Computed properties of PtNi3O6 (R3)

The starting structure is a calculated one from the Alexandria database (agm006016304).

We optimised the atoms and lattice with plane-wave r2SCAN in our DFT code, keeping the symmetry. We then ran the hybrid M06-SX (VASP) on the result. For comparison we relaxed it with PBEsol (VASP).

Computing times, on virtual CPUs of a shared AMD EPYC server
Method | k-points | One run
r2SCAN (our DFT code) | 6×6×6 | 2.8 min on 1 CPU
r2SCAN (GPAW) | 6×6×6 | not given
PBEsol (VASP) | 6×6×6 | not given
MS1 (VASP) | 6×6×6 | not given
r2SCAN+rVV10 (our DFT code) | 6×6×6 | 83 s on 1 CPU
HSE06 (VASP) | 6×6×6 | not given
M06-SX (VASP) | 4×4×4 | not given
RPA@r2SCAN (VASP) | n/a | not given
One run is the wall time to compute the 10-atom cell from scratch, at fixed geometry with those k-points, plus any analysis of its bands, orbitals and charges, which differs between methods. HSE06 (VASP) takes its exact exchange from every second k-point along each axis. The RPA's time for a cell covers about twenty starts of its program, on the primitive cell and several k-meshes, which count as one run.

Spin-orbit coupling is left out of the properties listed below, though the crystal holds Pt. M06-SX is a screened hybrid meta-GGA of the Minnesota family, meant for both molecules and solids. Bulk PtNi3O6 was computed with parallel spins. At its relaxed geometry under PBEsol, one antiparallel start ends about 40 meV per magnetic atom lower, so the moment, gap and stability given are not the ground state's. That test may not hold for r2SCAN, which finds much larger moments.

data_PtNi3O6
_symmetry_space_group_name_H-M 'R3'
_symmetry_Int_Tables_number 146
_cell_length_a 4.99
_cell_length_b 4.99
_cell_length_c 13.496
_cell_angle_alpha 90
_cell_angle_beta 90
_cell_angle_gamma 120
loop_
_atom_site_label
_atom_site_fract_x
_atom_site_fract_y
_atom_site_fract_z
O1 0.009 0.6468 0.2657
O2 0.0041 0.2987 0.0943
Ni1 0 0 0.0047
Ni2 0 0 0.2027
Ni3 0 0 0.4905
Pt1 0 0 0.691

Band gap (eV): r2SCAN gives 0.32, M06-SX gives 1.80, PBEsol gives 0.00
Formation energy (eV/atom): r2SCAN gives −0.961, PBEsol gives −0.754
Spin moment per atom (μB): r2SCAN gives 0.40, M06-SX gives 0.40, PBEsol gives 0.37
Volume per atom (Å³): r2SCAN gives 9.70, PBEsol gives 9.54
Harmonic-mean electron mass (m_e): r2SCAN gives 0.864

In r2SCAN the valence edge is mainly O p and Ni d; the conduction edge is mainly Ni d and O p. PBEsol+DMFT in the program w2dynamics has no result, as its Monte Carlo chains stayed in different states.

The RPA's numerical error is about 5 meV per atom in a crystal with a clear gap and 15 in one without (40 in a magnetic metal), or at times three times that, so it doesn't resolve smaller differences. Its formation energies count from magnetic elements whose own energies can be 0.1 to 0.2 eV per atom off. In RPA@r2SCAN (VASP), at the r2SCAN geometry, this crystal's formation energy from the elements is −0.822 eV/atom.